Relaxed structures: C6H6O4

In C6H6O4, every O atom was replaced by S, Se or Te. Each began in the structure of C6H6O4, and the atoms and the lattice relaxed within its symmetry.

C6H6O4 (P21), relaxed in HSE06+D3 (VASP):
{"group": "P2_1", "cell": {"a": 5.656, "b": 7.062, "c": 7.706, "beta": 99.23}, "sites": [["C", "2a", 0.1834, 0.3717, 0.7434], ["C", "2a", 0.1839, 0.2819, 0.2284], ["C", "2a", 0.3113, 0.4628, 0.2907], ["C", "2a", 0.3376, 0.2298, 0.7531], ["C", "2a", 0.4258, 0.7361, 0.1332], ["C", "2a", 0.4286, 0.9319, 0.6361], ["H", "2a", 0.0042, 0.3163, 0.1626], ["H", "2a", 0.0111, 0.3616, 0.6596], ["H", "2a", 0.1709, 0.1924, 0.3412], ["H", "2a", 0.2301, 0.4975, 0.8207], ["H", "2a", 0.233, 0.5229, 0.3994], ["H", "2a", 0.2774, 0.2049, 0.1376], ["O", "2a", 0.2704, 0.067, 0.6589], ["O", "2a", 0.2715, 0.5982, 0.1498], ["O", "2a", 0.3583, 0.7943, 0.5501], ["O", "2a", 0.3711, 0.8591, 0.0245]]}

C6H6S4 (P21), relaxed in HSE06+D3 (VASP):
{"group": "P2_1", "cell": {"a": 6.426, "b": 9.014, "c": 7.684, "beta": 102.16}, "sites": [["C", "2a", 0.2204, 0.3468, 0.7015], ["C", "2a", 0.2264, 0.3122, 0.216], ["C", "2a", 0.3536, 0.2307, 0.7239], ["C", "2a", 0.3596, 0.4469, 0.2871], ["C", "2a", 0.4049, 0.9195, 0.6736], ["C", "2a", 0.4209, 0.7471, 0.1862], ["H", "2a", 0.0533, 0.3344, 0.6398], ["H", "2a", 0.0575, 0.3394, 0.1914], ["H", "2a", 0.2571, 0.2219, 0.3119], ["H", "2a", 0.2646, 0.2742, 0.0917], ["H", "2a", 0.2801, 0.4551, 0.7485], ["H", "2a", 0.3234, 0.4814, 0.4145], ["S", "2a", 0.2268, 0.0607, 0.6569], ["S", "2a", 0.2607, 0.5957, 0.1322], ["S", "2a", 0.3005, 0.755, 0.6291], ["S", "2a", 0.3157, 0.9071, 0.1155]]}

C6H6S4 (P21), relaxed in rVV10 (our DFT code):
{"group": "P2_1", "cell": {"a": 6.23, "b": 8.895, "c": 7.423, "beta": 100.45}, "sites": [["C", "2a", 0.1968, 0.348, 0.708], ["C", "2a", 0.2085, 0.3094, 0.207], ["C", "2a", 0.3434, 0.2344, 0.7223], ["C", "2a", 0.3461, 0.4442, 0.2866], ["C", "2a", 0.4119, 0.9147, 0.6709], ["C", "2a", 0.426, 0.7551, 0.1895], ["H", "2a", 0.0254, 0.3306, 0.6483], ["H", "2a", 0.0357, 0.3407, 0.1726], ["H", "2a", 0.2255, 0.2174, 0.3066], ["H", "2a", 0.2492, 0.4591, 0.7602], ["H", "2a", 0.2613, 0.2687, 0.0826], ["H", "2a", 0.3007, 0.4784, 0.4179], ["S", "2a", 0.2221, 0.0579, 0.6431], ["S", "2a", 0.2527, 0.6037, 0.1299], ["S", "2a", 0.3092, 0.7435, 0.6277], ["S", "2a", 0.3232, 0.9226, 0.1197]]}

C6H6S4 (P21), relaxed in r2SCAN+D3(BJ) (our DFT code):
{"group": "P2_1", "cell": {"a": 6.242, "b": 8.894, "c": 7.441, "beta": 100.5}, "sites": [["C", "2a", 0.1994, 0.3453, 0.704], ["C", "2a", 0.2095, 0.3122, 0.2081], ["C", "2a", 0.3444, 0.232, 0.72], ["C", "2a", 0.3467, 0.4459, 0.2872], ["C", "2a", 0.4133, 0.9155, 0.6707], ["C", "2a", 0.4271, 0.7533, 0.1903], ["H", "2a", 0.0298, 0.328, 0.6435], ["H", "2a", 0.0383, 0.3436, 0.1746], ["H", "2a", 0.227, 0.2207, 0.3066], ["H", "2a", 0.2525, 0.4555, 0.7555], ["H", "2a", 0.2615, 0.2722, 0.0845], ["H", "2a", 0.3031, 0.4791, 0.4181], ["S", "2a", 0.2252, 0.0569, 0.6438], ["S", "2a", 0.2548, 0.6036, 0.1333], ["S", "2a", 0.3135, 0.7452, 0.6282], ["S", "2a", 0.3277, 0.9193, 0.1187]]}

C6H6Se4 (P21), relaxed in rVV10 (our DFT code):
{"group": "P2_1", "cell": {"a": 6.414, "b": 9.453, "c": 7.446, "beta": 100.43}, "sites": [["C", "2a", 0.1979, 0.3428, 0.7056], ["C", "2a", 0.2115, 0.3145, 0.2053], ["C", "2a", 0.3449, 0.2389, 0.7178], ["C", "2a", 0.3502, 0.4382, 0.2856], ["C", "2a", 0.4179, 0.9111, 0.6751], ["C", "2a", 0.4334, 0.7579, 0.1983], ["H", "2a", 0.0314, 0.3241, 0.6482], ["H", "2a", 0.0441, 0.346, 0.1748], ["H", "2a", 0.227, 0.2263, 0.3025], ["H", "2a", 0.2442, 0.4485, 0.757], ["H", "2a", 0.2581, 0.2769, 0.0788], ["H", "2a", 0.3052, 0.4761, 0.4136], ["Se", "2a", 0.216, 0.0569, 0.6253], ["Se", "2a", 0.2523, 0.6047, 0.1154], ["Se", "2a", 0.3052, 0.7344, 0.6406], ["Se", "2a", 0.3173, 0.931, 0.1309]]}

C6H6Se4 (P21), relaxed in r2SCAN+D3(BJ) (our DFT code):
{"group": "P2_1", "cell": {"a": 6.418, "b": 9.457, "c": 7.448, "beta": 100.41}, "sites": [["C", "2a", 0.2023, 0.3396, 0.7003], ["C", "2a", 0.2127, 0.3178, 0.2056], ["C", "2a", 0.347, 0.2355, 0.7147], ["C", "2a", 0.3501, 0.4408, 0.2857], ["C", "2a", 0.4191, 0.9129, 0.6746], ["C", "2a", 0.4327, 0.755, 0.1992], ["H", "2a", 0.0372, 0.3214, 0.6417], ["H", "2a", 0.0467, 0.3491, 0.175], ["H", "2a", 0.2283, 0.2303, 0.3021], ["H", "2a", 0.2499, 0.4443, 0.7509], ["H", "2a", 0.26, 0.2807, 0.0804], ["H", "2a", 0.3067, 0.4766, 0.4141], ["Se", "2a", 0.2201, 0.0563, 0.6272], ["Se", "2a", 0.2545, 0.6039, 0.1196], ["Se", "2a", 0.31, 0.7383, 0.641], ["Se", "2a", 0.3205, 0.9258, 0.1316]]}
